Relaxed structures: TiSi

A uniaxial stress strained TiSi along [100]. Positive strain is tensile. The atoms and the rest of the lattice relaxed, so that the only stress is the imposed one.

TiSi (Pnma), -1.5% uniaxial strain along [100], relaxed in PBEsol (VASP):
{"group": "Pnma", "cell": {"a": 6.358, "b": 3.642, "c": 4.977}, "sites": [["Si", "4c", 0.0446, 0.25, 0.6454], ["Ti", "4c", 0.1745, 0.25, 0.1294]]}

TiSi (Pnma), +1.5% uniaxial strain along [100], relaxed in PBEsol (VASP):
{"group": "Pnma", "cell": {"a": 6.551, "b": 3.601, "c": 4.952}, "sites": [["Si", "4c", 0.0437, 0.25, 0.6474], ["Ti", "4c", 0.1777, 0.25, 0.1293]]}

TiSi (Pnma), +3% uniaxial strain along [100], relaxed in PBEsol (VASP):
{"group": "Pnma", "cell": {"a": 6.648, "b": 3.582, "c": 4.94}, "sites": [["Si", "4c", 0.0434, 0.25, 0.6485], ["Ti", "4c", 0.1792, 0.25, 0.1293]]}

TiSi (Pnma), +3% uniaxial strain along [100], other dimensions held, relaxed in PBEsol (VASP):
{"group": "Pnma", "cell": {"a": 6.648, "b": 3.621, "c": 4.964}, "sites": [["Si", "4c", 0.0434, 0.25, 0.648], ["Ti", "4c", 0.1789, 0.25, 0.1297]]}
